Relaxed structures: GeS

In GeS, one Ge atom in 12 (4-fold site) was replaced by Ga, Sn or Sb. All runs used one cell of 24 atoms, in which the atoms and the lattice relaxed.

GeS (Amm2), relaxed in r2SCAN+rVV10:
{"group": "Amm2", "cell": {"a": 3.58, "b": 8.842, "c": 8.095}, "sites": [["Ge", "2a", 0, 0, 0.002], ["Ge", "4e", 0.5, 0.2109, 0.7327], ["S", "2b", 0.5, 0, 0.2074], ["S", "4d", 0, 0.2028, 0.5406]]}

GeS (Amm2), relaxed in rVV10:
{"group": "Amm2", "cell": {"a": 3.655, "b": 9.064, "c": 8.278}, "sites": [["Ge", "2a", 0, 0, 0.0082], ["Ge", "4e", 0.5, 0.2102, 0.7298], ["S", "2b", 0.5, 0, 0.212], ["S", "4d", 0, 0.2021, 0.5382]]}

Ga substituting for Ge (4-fold site) in GeS (Amm2), 1 in 12, relaxed in r2SCAN+rVV10:
{"group": "Imm2", "cell": {"a": 8.873, "b": 14.2, "c": 8.063}, "sites": [["Ga", "2a", 0, 0, 0.0135], ["Ge", "2b", 0, 0.5, 0.9954], ["Ge", "4d", 0, 0.2519, 0.9961], ["Ge", "8e", 0.2105, 0.1238, 0.2632], ["Ge", "8e", 0.2167, 0.3761, 0.2691], ["S", "4c", 0.1995, 0.5, 0.4633], ["S", "4c", 0.2026, 0, 0.4577], ["S", "4d", 0, 0.1262, 0.797], ["S", "4d", 0, 0.3757, 0.7879], ["S", "8e", 0.2016, 0.2495, 0.4583]]}

Ga substituting for Ge (4-fold site) in GeS (Amm2), 1 in 12, relaxed in rVV10:
{"group": "Imm2", "cell": {"a": 9.069, "b": 14.538, "c": 8.264}, "sites": [["Ga", "2a", 0, 0, 0.0012], ["Ge", "2b", 0, 0.5, 0.0089], ["Ge", "4d", 0, 0.251, 0.0097], ["Ge", "8e", 0.2101, 0.1244, 0.7319], ["Ge", "8e", 0.2148, 0.3759, 0.7285], ["S", "4c", 0.1992, 0.5, 0.5351], ["S", "4c", 0.2011, 0, 0.5388], ["S", "4d", 0, 0.1277, 0.2113], ["S", "4d", 0, 0.3759, 0.2142], ["S", "8e", 0.2004, 0.25, 0.5386]]}

Sn substituting for Ge (4-fold site) in GeS (Amm2), 1 in 12, relaxed in r2SCAN+rVV10:
{"group": "Imm2", "cell": {"a": 8.936, "b": 14.368, "c": 8.153}, "sites": [["Ge", "2b", 0, 0.5, 0.0012], ["Ge", "4d", 0, 0.2517, 0.0047], ["Ge", "8e", 0.2142, 0.1255, 0.7292], ["Ge", "8e", 0.2147, 0.3748, 0.7365], ["S", "4c", 0.1967, 0.5, 0.548], ["S", "4c", 0.2046, 0, 0.539], ["S", "4d", 0, 0.1292, 0.2089], ["S", "4d", 0, 0.3767, 0.2067], ["S", "8e", 0.2043, 0.2507, 0.5422], ["Sn", "2a", 0, 0, 0.977]]}

Sn substituting for Ge (4-fold site) in GeS (Amm2), 1 in 12, relaxed in rVV10:
{"group": "Imm2", "cell": {"a": 9.159, "b": 14.695, "c": 8.311}, "sites": [["Ge", "2b", 0, 0.5, 0.9929], ["Ge", "4d", 0, 0.2518, 0.9901], ["Ge", "8e", 0.2138, 0.1257, 0.2733], ["Ge", "8e", 0.2138, 0.3747, 0.2663], ["S", "4c", 0.1958, 0.5, 0.4549], ["S", "4c", 0.2039, 0, 0.4633], ["S", "4d", 0, 0.1295, 0.7866], ["S", "4d", 0, 0.3767, 0.7887], ["S", "8e", 0.2038, 0.2507, 0.4607], ["Sn", "2a", 0, 0, 0.0147]]}

Sb substituting for Ge (4-fold site) in GeS (Amm2), 1 in 12, relaxed in r2SCAN+rVV10:
{"group": "Imm2", "cell": {"a": 8.794, "b": 14.503, "c": 8.037}, "sites": [["Ge", "2b", 0, 0.5, 0.9968], ["Ge", "4d", 0, 0.2525, 0.9953], ["Ge", "8e", 0.2019, 0.3725, 0.2644], ["Ge", "8e", 0.2077, 0.1247, 0.2731], ["S", "4c", 0.1976, 0.5, 0.4552], ["S", "4c", 0.2012, 0, 0.4647], ["S", "4d", 0, 0.1279, 0.7853], ["S", "4d", 0, 0.3758, 0.7901], ["S", "8e", 0.2003, 0.2497, 0.461], ["Sb", "2a", 0, 0, 0.0037]]}

Sb substituting for Ge (4-fold site) in GeS (Amm2), 1 in 12, relaxed in rVV10:
{"group": "Imm2", "cell": {"a": 9.008, "b": 14.811, "c": 8.216}, "sites": [["Ge", "2b", 0, 0.5, 0.0091], ["Ge", "4d", 0, 0.2525, 0.01], ["Ge", "8e", 0.2004, 0.3721, 0.7321], ["Ge", "8e", 0.2069, 0.1246, 0.7249], ["S", "4c", 0.1977, 0.5, 0.5414], ["S", "4c", 0.2004, 0, 0.5334], ["S", "4d", 0, 0.1277, 0.2194], ["S", "4d", 0, 0.3757, 0.2143], ["S", "8e", 0.1997, 0.2494, 0.5361], ["Sb", "2a", 0, 0, 0.0057]]}
